Relaxed structures: ScInGaN3

One point defect at a time was put into ScInGaN3: In-on-Ga antisite; Ga interstitial. The perfect cell has 24 atoms. Its lattice was held, and the atoms relaxed.

ScInGaN3 (P3m1), relaxed in PBE (VASP):
{"group": "P3m1", "cell": {"a": 3.428, "c": 8.355}, "sites": [["Ga", "1c", "2/3", "1/3", 0.6677], ["In", "1b", "1/3", "2/3", 0.3379], ["N", "1a", 0, 0, 0.7401], ["N", "1b", "1/3", "2/3", 0.0755], ["N", "1c", "2/3", "1/3", 0.4343], ["Sc", "1a", 0, 0, 0.9946]]}

A neutral In-on-Ga antisite in ScInGaN3 (P3m1), 24-atom cell, relaxed in PBE (VASP):
{"group": "P3m1", "cell": {"a": 6.856, "c": 8.355}, "sites": [["Ga", "3d", 0.5008, 0.0017, 0.3317], ["In", "1a", 0, 0, 0.3282], ["In", "1c", "2/3", "1/3", 0.6573], ["In", "3d", 0.1687, 0.3374, 0.6668], ["N", "1a", 0, 0, 0.5835], ["N", "1b", "1/3", "2/3", 0.262], ["N", "1c", "2/3", "1/3", 0.917], ["N", "3d", 0.0015, 0.5008, 0.565], ["N", "3d", 0.1675, 0.335, 0.928], ["N", "3d", 0.3547, 0.1773, 0.254], ["Sc", "1b", "1/3", "2/3", 0.0092], ["Sc", "3d", 0.3369, 0.1684, 0.0021]]}

A neutral Ga interstitial in ScInGaN3 (P3m1), 24-atom cell, relaxed in PBE (VASP):
{"group": "P3m1", "cell": {"a": 6.856, "c": 8.355}, "sites": [["Ga", "1a", 0, 0, 0.1655], ["Ga", "1b", "1/3", "2/3", 0.2693], ["Ga", "3d", 0.3529, 0.1765, 0.3442], ["In", "1a", 0, 0, 0.6649], ["In", "3d", 0.0155, 0.5078, 0.6457], ["N", "1a", 0, 0, 0.9342], ["N", "1b", "1/3", "2/3", 0.5147], ["N", "1c", "2/3", "1/3", 0.2561], ["N", "3d", 0.1482, 0.2963, 0.2535], ["N", "3d", 0.3332, 0.1666, 0.5696], ["N", "3d", 0.504, 0.0079, 0.9047], ["Sc", "1c", "2/3", "1/3", 0.9912], ["Sc", "3d", 0.1836, 0.3673, 0.9919]]}
